Crystal record: Co3NiSiGe (Pmn21)

The starting structure is that of Co2Si (Pnma), with 1/2 of the Si replaced by Ge and 1/4 of the Co replaced by Ni in one ordered arrangement.

We optimised the atoms and lattice with plane-wave PBEsol, keeping the symmetry. We then ran the hybrid HSE06 on the result. For comparison we relaxed it with the machine-learned potential MACE-MPA-0.

Computing times, on virtual CPUs of a shared AMD EPYC server
Method | k-points | One run
PBEsol | 8×6×4 | 2.8 min on 1 CPU
r2SCAN | 8×6×4 | 90 s on 2 CPUs
HSE06 | 8×6×4 | 3 min on 12 CPUs
MACE-MPA-0 | n/a | under 1 s on 1 CPU
PBEsol+DMFT (w2dynamics) | 10×8×6 | not given
One run is the wall time to compute the 12-atom cell from scratch, at fixed geometry with those k-points, plus any analysis of its bands, orbitals and charges, which differs between methods. DMFT's k-points and times are for primitive cells, which can have fewer atoms, and one run covers its bands and all the iterations of its loop.

HSE06 tends to make a metal's bands too wide and its moments too large, so a GGA is often nearer to measurement. The density of states is a broadened average over interpolated bands, and can be 20% or more from the value at the Fermi level itself. Bulk Co3NiSiGe was computed with parallel spins. At its relaxed geometry under PBEsol, the lower of two antiparallel starts ends within 15 meV per magnetic atom, so the true order is left open.

{"space_group": "Pmn21 (No. 31)", "abc_angstrom": [3.696, 4.941, 7.092], "angles": [90, 90, 90], "sites": [["Si", "2a", 0, 0.4518, 0.3905], ["Co", "2a", 0, 0.4282, 0.063], ["Co", "2a", 0, 0.7885, 0.7856], ["Co", "2a", 0, 0.2981, 0.7182], ["Ni", "2a", 0, 0.9122, 0.435], ["Ge", "2a", 0, 0.9534, 0.1077]]}

At 0 K, PBEsol finds no imaginary vibration at the zone centre.

Formation energy (eV/atom): PBEsol gives −0.389, MACE-MPA-0 gives −0.332
Spin moment per atom (μB): PBEsol gives 0.26, HSE06 gives 0.63
Volume per atom (Å³): PBEsol gives 10.79, MACE-MPA-0 gives 11.15
Bulk modulus (GPa): PBEsol gives 224, MACE-MPA-0 gives 205
Density of states within 0.4 eV of E_F (states/eV per atom): PBEsol gives 0.87, HSE06 gives 0.24
Shear modulus (GPa): PBEsol gives 95, MACE-MPA-0 gives 80

It has no band gap in PBEsol, and the states at the Fermi level are mainly Co d. It has none in HSE06 either. Dynamical mean-field theory (PBEsol+DMFT in w2dynamics; U = 7.3 eV and J = 0.88 eV on Co d; U = 8.5 eV and J = 0.93 eV on Ni d) describes the paramagnet at 600 K. Such results depend on U and J. The paramagnet is a Fermi liquid. It has a mass enhancement of 1.6 and no large unscreened d moment.